Relaxed structures: CaCuAs

One point defect at a time was put into CaCuAs: Ca vacancy; As vacancy; O interstitial. The perfect cell has 24 atoms. Its lattice was held, and the atoms relaxed.

CaCuAs (P-6m2), relaxed in r2SCAN:
{"group": "P-6m2", "cell": {"a": 4.104, "c": 4.144}, "sites": [["As", "1f", "2/3", "1/3", 0.5], ["Ca", "1a", 0, 0, 0], ["Cu", "1d", "1/3", "2/3", 0.5]]}

CaCuAs (P-6m2), relaxed in r2SCAN+D3(BJ):
{"group": "P-6m2", "cell": {"a": 4.08, "c": 4.094}, "sites": [["As", "1f", "2/3", "1/3", 0.5], ["Ca", "1a", 0, 0, 0], ["Cu", "1d", "1/3", "2/3", 0.5]]}

A neutral Ca vacancy in CaCuAs (P-6m2), 24-atom cell, relaxed in r2SCAN:
{"group": "P-6m2", "cell": {"a": 8.208, "c": 8.288}, "sites": [["As", "2h", "1/3", "2/3", 0.2462], ["As", "6n", 0.335, 0.1675, 0.2522], ["Ca", "1b", 0, 0, 0.5], ["Ca", "3j", 0.5023, 0.0046, 0], ["Ca", "3k", 0.0011, 0.5006, 0.5], ["Cu", "2i", "2/3", "1/3", 0.2592], ["Cu", "6n", 0.1648, 0.3296, 0.2463]]}

A neutral Ca vacancy in CaCuAs (P-6m2), 24-atom cell, relaxed in PBEsol:
{"group": "P-6m2", "cell": {"a": 8.145, "c": 8.213}, "sites": [["As", "2h", "1/3", "2/3", 0.2453], ["As", "6n", 0.3344, 0.1672, 0.2519], ["Ca", "1b", 0, 0, 0.5], ["Ca", "3j", 0.5023, 0.0047, 0], ["Ca", "3k", 0.0017, 0.5009, 0.5], ["Cu", "2i", "2/3", "1/3", 0.2592], ["Cu", "6n", 0.1651, 0.3301, 0.2465]]}

A neutral Ca vacancy in CaCuAs (P-6m2), 24-atom cell, relaxed in r2SCAN+D3(BJ):
{"group": "P-6m2", "cell": {"a": 8.16, "c": 8.188}, "sites": [["As", "2h", "1/3", "2/3", 0.2458], ["As", "6n", 0.3346, 0.1673, 0.2517], ["Ca", "1b", 0, 0, 0.5], ["Ca", "3j", 0.5024, 0.0048, 0], ["Ca", "3k", 0.0021, 0.5011, 0.5], ["Cu", "2i", "2/3", "1/3", 0.2592], ["Cu", "6n", 0.1647, 0.3294, 0.245]]}

A neutral As vacancy in CaCuAs (P-6m2), 24-atom cell, relaxed in r2SCAN:
{"group": "P-6m2", "cell": {"a": 8.208, "c": 8.288}, "sites": [["As", "1b", 0, 0, 0.5], ["As", "3j", 0.0043, 0.5022, 0], ["As", "3k", 0.0002, 0.5001, 0.5], ["Ca", "2i", "2/3", "1/3", 0.2569], ["Ca", "6n", 0.1691, 0.3382, 0.2519], ["Cu", "1c", "1/3", "2/3", 0], ["Cu", "1d", "1/3", "2/3", 0.5], ["Cu", "3j", 0.3484, 0.1742, 0], ["Cu", "3k", 0.3326, 0.1663, 0.5]]}

A neutral As vacancy in CaCuAs (P-6m2), 24-atom cell, relaxed in PBEsol:
{"group": "P-6m2", "cell": {"a": 8.145, "c": 8.213}, "sites": [["As", "1b", 0, 0, 0.5], ["As", "3j", 0.0038, 0.5019, 0], ["As", "3k", 0.0001, 0.5, 0.5], ["Ca", "2i", "2/3", "1/3", 0.2554], ["Ca", "6n", 0.1692, 0.3383, 0.2515], ["Cu", "1c", "1/3", "2/3", 0], ["Cu", "1d", "1/3", "2/3", 0.5], ["Cu", "3j", 0.3445, 0.1723, 0], ["Cu", "3k", 0.3327, 0.1663, 0.5]]}

A neutral As vacancy in CaCuAs (P-6m2), 24-atom cell, relaxed in r2SCAN+D3(BJ):
{"group": "P-6m2", "cell": {"a": 8.16, "c": 8.188}, "sites": [["As", "1b", 0, 0, 0.5], ["As", "3j", 0.0032, 0.5016, 0], ["As", "3k", 0.0001, 0.5001, 0.5], ["Ca", "2i", "2/3", "1/3", 0.2548], ["Ca", "6n", 0.1687, 0.3374, 0.2512], ["Cu", "1c", "1/3", "2/3", 0], ["Cu", "1d", "1/3", "2/3", 0.5], ["Cu", "3j", 0.3411, 0.1705, 0], ["Cu", "3k", 0.3328, 0.1664, 0.5]]}

A neutral O interstitial in CaCuAs (P-6m2), 24-atom cell, relaxed in r2SCAN:
{"group": "P-6m2", "cell": {"a": 8.208, "c": 8.288}, "sites": [["As", "2i", "2/3", "1/3", 0.2498], ["As", "6n", 0.1705, 0.341, 0.2385], ["Ca", "1c", "1/3", "2/3", 0], ["Ca", "1d", "1/3", "2/3", 0.5], ["Ca", "3j", 0.326, 0.163, 0], ["Ca", "3k", 0.309, 0.1545, 0.5], ["Cu", "2g", 0, 0, 0.2527], ["Cu", "6n", 0.5011, 0.0022, 0.2487], ["O", "1b", 0, 0, 0.5]]}

A neutral O interstitial in CaCuAs (P-6m2), 24-atom cell, relaxed in PBEsol:
{"group": "P-6m2", "cell": {"a": 8.145, "c": 8.213}, "sites": [["As", "2i", "2/3", "1/3", 0.2499], ["As", "6n", 0.1703, 0.3405, 0.2379], ["Ca", "1c", "1/3", "2/3", 0], ["Ca", "1d", "1/3", "2/3", 0.5], ["Ca", "3j", 0.3271, 0.1636, 0], ["Ca", "3k", 0.3102, 0.1551, 0.5], ["Cu", "2g", 0, 0, 0.2514], ["Cu", "6n", 0.501, 0.0021, 0.2494], ["O", "1b", 0, 0, 0.5]]}

A neutral O interstitial in CaCuAs (P-6m2), 24-atom cell, relaxed in r2SCAN+D3(BJ):
{"group": "P-6m2", "cell": {"a": 8.16, "c": 8.188}, "sites": [["As", "2i", "2/3", "1/3", 0.2503], ["As", "6n", 0.1705, 0.3409, 0.2384], ["Ca", "1c", "1/3", "2/3", 0], ["Ca", "1d", "1/3", "2/3", 0.5], ["Ca", "3j", 0.3267, 0.1633, 0], ["Ca", "3k", 0.3105, 0.1553, 0.5], ["Cu", "2g", 0, 0, 0.2516], ["Cu", "6n", 0.5011, 0.0021, 0.2494], ["O", "1b", 0, 0, 0.5]]}
